Relaxed structures: Cs2ZrCl4Br2

Films of Cs2ZrCl4Br2 were cut with (001), (100) or (110) faces. Each has the bulk's composition, and bare surfaces. Indices refer to the conventional cell of the ordered crystal (C2/m). On the hexagonal axes of the simpler crystal in which Cl and Br aren't told apart, (001) is of the type {0001}, (100) is of the type {10-10} and (110) is of the type {10-10}. The in-plane lattice was held at the bulk's, and all atoms relaxed.

The (001) surface of Cs2ZrCl4Br2 (C2/m), 12.2 Å film, relaxed in HSE06:
18
Lattice="7.5225 0 0 -3.7612 6.565 0 0 0 22.2308" pbc="T T F"
Br 3.761 4.551 6.345
Cl 1.752 1.149 6.526
Cl 5.771 1.149 6.526
Cs 0 4.511 6.503
Zr 0 0.11 7.898
Cl -2 5.646 9.299
Cl 2 5.646 9.299
Br 0 2.255 9.465
Cs 3.761 2.275 9.499
Cs 0 4.519 12.732
Br 3.761 4.539 12.766
Cl 1.761 1.148 12.932
Cl 5.761 1.148 12.932
Zr 0 0.119 14.333
Cs 3.761 2.283 15.728
Cl -2.01 5.644 15.705
Cl 2.01 5.644 15.705
Br 0 2.243 15.886

The (001) surface of Cs2ZrCl4Br2 (C2/m), 12.2 Å film, relaxed in PBEsol:
18
Lattice="7.3369 0 0 -3.6684 6.39 0 0 0 22.2308" pbc="T T F"
Br 3.668 4.387 6.489
Cl 1.748 1.147 6.664
Cl 5.589 1.147 6.664
Cs 0 4.401 6.673
Zr 0 0.11 8.032
Cl -1.914 5.478 9.433
Cl 1.914 5.478 9.433
Br 0 2.243 9.585
Cs 3.668 2.204 9.577
Br 3.668 4.369 12.646
Cs 0 4.409 12.653
Cl 1.755 1.135 12.798
Cl 5.582 1.135 12.798
Zr 0 0.113 14.198
Cs 3.668 2.212 15.558
Cl -1.921 5.466 15.567
Cl 1.921 5.466 15.567
Br 0 2.226 15.742

The (001) surface of Cs2ZrCl4Br2 (C2/m), 12.2 Å film, relaxed in r2SCAN:
18
Lattice="7.4527 0 0 -3.7263 6.4941 0 0 0 22.2308" pbc="T T F"
Br 3.726 4.465 6.451
Cl 1.76 1.145 6.618
Cl 5.693 1.145 6.618
Cs 0 4.468 6.589
Zr 0 0.106 7.998
Cl -1.957 5.573 9.408
Cl 1.957 5.573 9.408
Cs 3.726 2.232 9.599
Br 0 2.263 9.55
Cs 0 4.489 12.632
Br 3.726 4.457 12.681
Cl 1.77 1.147 12.823
Cl 5.683 1.147 12.823
Zr 0 0.121 14.233
Cs 3.726 2.252 15.642
Cl -1.966 5.576 15.612
Cl 1.966 5.576 15.612
Br 0 2.255 15.78

The (100) surface of Cs2ZrCl4Br2 (C2/m), 12.8 Å film, relaxed in HSE06:
18
Lattice="6.3684 0 0 0 7.5225 0 0 0 23.705" pbc="T T F"
Br 4.996 3.761 6.372
Cs 4.663 0 6.82
Cl 1.492 1.936 7.544
Cl 1.492 5.587 7.544
Zr 0.15 3.761 8.496
Cl 5.11 2.032 9.603
Cl 5.11 5.491 9.603
Br 1.671 3.761 10.68
Cs 1.656 0 10.813
Cs 4.955 3.761 12.892
Br 4.94 0 13.025
Cl 1.501 1.73 14.102
Cl 1.501 5.793 14.102
Zr 0.092 0 15.209
Cl 5.12 1.825 16.161
Cl 5.12 5.697 16.161
Cs 1.948 3.761 16.885
Br 1.615 0 17.333

The (100) surface of Cs2ZrCl4Br2 (C2/m), 12.8 Å film, relaxed in PBEsol:
18
Lattice="6.1086 0 0 0 7.3369 0 0 0 23.705" pbc="T T F"
Br 4.717 3.668 6.478
Cs 4.511 0 6.917
Cl 1.464 1.851 7.638
Cl 1.464 5.486 7.638
Zr 0.121 3.668 8.592
Cl 4.83 1.943 9.694
Cl 4.83 5.393 9.694
Cs 1.615 0 10.804
Br 1.635 3.668 10.755
Cs 4.726 3.668 12.901
Br 4.707 0 12.95
Cl 1.511 1.725 14.011
Cl 1.511 5.612 14.011
Zr 0.112 0 15.113
Cl 4.878 1.818 16.067
Cl 4.878 5.519 16.067
Cs 1.83 3.668 16.788
Br 1.625 0 17.227

The (100) surface of Cs2ZrCl4Br2 (C2/m), 12.8 Å film, relaxed in r2SCAN:
18
Lattice="6.1901 0 0 0 7.4527 0 0 0 23.705" pbc="T T F"
Br 4.796 3.726 6.404
Cs 4.545 0 6.817
Cl 1.477 1.9 7.587
Cl 1.477 5.553 7.587
Zr 0.117 3.726 8.546
Cl 4.897 1.984 9.643
Cl 4.897 5.469 9.643
Br 1.629 3.726 10.734
Cs 1.681 0 10.781
Cs 4.746 3.726 12.924
Br 4.797 0 12.971
Cl 1.529 1.743 14.062
Cl 1.529 5.71 14.062
Zr 0.119 0 15.159
Cl 4.949 1.827 16.118
Cl 4.949 5.626 16.118
Cs 1.881 3.726 16.888
Br 1.63 0 17.301

The (110) surface of Cs2ZrCl4Br2 (C2/m), 12.7 Å film, relaxed in HSE06:
18
Lattice="6.3684 0.0194 0 -0.0575 7.5659 0 0 0 23.6586" pbc="T T F"
Cl 1.529 3.677 6.569
Cs 1.777 7.548 6.741
Br 4.986 5.635 7.322
Cl 5.082 1.914 7.546
Zr 0.035 3.732 8.498
Cl 1.417 5.502 9.581
Br 1.529 1.9 9.75
Cl 4.958 3.819 10.498
Cs 4.803 7.469 10.753
Cs 1.601 3.804 12.905
Cl 1.446 7.455 13.16
Br 4.932 1.807 13.909
Cl 4.987 5.771 14.078
Zr 0 7.522 15.161
Cl 1.379 1.794 16.113
Br 1.417 5.638 16.337
Cs 4.626 3.725 16.917
Cl 4.932 0.031 17.09

The (110) surface of Cs2ZrCl4Br2 (C2/m), 12.7 Å film, relaxed in PBEsol:
18
Lattice="6.1086 0 0 -0.0776 7.3677 0 0 0 23.6586" pbc="T T F"
Cl 1.515 3.577 6.658
Cs 1.662 7.357 6.833
Br 4.716 5.479 7.429
Cl 4.824 1.79 7.648
Zr 0.039 3.623 8.593
Cl 1.415 5.393 9.661
Br 1.531 1.809 9.823
Cl 4.717 3.685 10.594
Cs 4.568 7.241 10.775
Cs 1.541 3.718 12.884
Cl 1.392 7.274 13.064
Br 4.655 1.782 13.836
Cl 4.694 5.565 13.997
Zr -0.039 7.336 15.066
Cl 1.362 1.802 16.011
Br 1.393 5.48 16.23
Cs 4.446 3.602 16.826
Cl 4.671 0.015 17.001

The (110) surface of Cs2ZrCl4Br2 (C2/m), 12.7 Å film, relaxed in r2SCAN:
18
Lattice="6.1901 0 0 -0.0787 7.4869 0 0 0 23.6586" pbc="T T F"
Cl 1.522 3.632 6.602
Cs 1.704 7.469 6.738
Br 4.788 5.554 7.374
Cl 4.888 1.841 7.585
Zr 0.035 3.678 8.548
Cl 1.419 5.46 9.625
Br 1.526 1.839 9.782
Cl 4.781 3.74 10.561
Cs 4.585 7.357 10.762
Cs 1.605 3.779 12.896
Cl 1.409 7.396 13.097
Br 4.743 1.811 13.877
Cl 4.771 5.676 14.034
Zr -0.035 7.459 15.111
Cl 1.381 1.808 16.074
Br 1.402 5.582 16.284
Cs 4.486 3.667 16.92
Cl 4.746 0.017 17.056
